Relaxed structures: Ti6CrSb2

A uniaxial stress strained Ti6CrSb2 along [001]. Positive strain is tensile. Indices refer to the conventional cell of the ordered crystal (Amm2). On the hexagonal axes of the simpler crystal in which Ti and Cr aren't told apart, [001] is of the type <11-20>. The atoms and the rest of the lattice relaxed, so that the only stress is the imposed one.

Ti6CrSb2 (Amm2), -2% uniaxial strain along [001], relaxed in PBEsol (VASP):
{"group": "Amm2", "cell": {"a": 3.396, "b": 12.736, "c": 7.112}, "sites": [["Cr", "2a", 0, 0, 0.3706], ["Sb", "4e", 0.5, 0.1659, 0.8855], ["Ti", "2a", 0, 0, 0.9997], ["Ti", "2b", 0.5, 0, 0.6238], ["Ti", "4d", 0, 0.1929, 0.5764], ["Ti", "4e", 0.5, 0.1223, 0.2709]]}

Ti6CrSb2 (Amm2), -1% uniaxial strain along [001], relaxed in PBEsol (VASP):
{"group": "Amm2", "cell": {"a": 3.385, "b": 12.683, "c": 7.184}, "sites": [["Cr", "2a", 0, 0, 0.3738], ["Sb", "4e", 0.5, 0.1658, 0.8852], ["Ti", "2a", 0, 0, 0.0016], ["Ti", "2b", 0.5, 0, 0.6236], ["Ti", "4d", 0, 0.1925, 0.5764], ["Ti", "4e", 0.5, 0.122, 0.2687]]}

Ti6CrSb2 (Amm2), +1% uniaxial strain along [001], relaxed in PBEsol (VASP):
{"group": "Amm2", "cell": {"a": 3.373, "b": 12.509, "c": 7.329}, "sites": [["Cr", "2a", 0, 0, 0.6087], ["Sb", "4e", 0.5, 0.1675, 0.1159], ["Ti", "2a", 0, 0, 0.0007], ["Ti", "2b", 0.5, 0, 0.3733], ["Ti", "4d", 0, 0.1908, 0.4241], ["Ti", "4e", 0.5, 0.1188, 0.739]]}

Ti6CrSb2 (Amm2), +2% uniaxial strain along [001], relaxed in PBEsol (VASP):
{"group": "Amm2", "cell": {"a": 3.364, "b": 12.459, "c": 7.402}, "sites": [["Cr", "2a", 0, 0, 0.6063], ["Sb", "4e", 0.5, 0.1678, 0.1159], ["Ti", "2a", 0, 0, 0.0002], ["Ti", "2b", 0.5, 0, 0.3725], ["Ti", "4d", 0, 0.1901, 0.4242], ["Ti", "4e", 0.5, 0.1183, 0.7407]]}

Ti6CrSb2 (Amm2), +2% uniaxial strain along [001], other dimensions held, relaxed in PBEsol (VASP):
{"group": "Amm2", "cell": {"a": 3.377, "b": 12.6, "c": 7.402}, "sites": [["Cr", "2a", 0, 0, 0.6082], ["Sb", "4e", 0.5, 0.1676, 0.1158], ["Ti", "2a", 0, 0, 0.9989], ["Ti", "2b", 0.5, 0, 0.373], ["Ti", "4d", 0, 0.1895, 0.4251], ["Ti", "4e", 0.5, 0.1186, 0.7393]]}
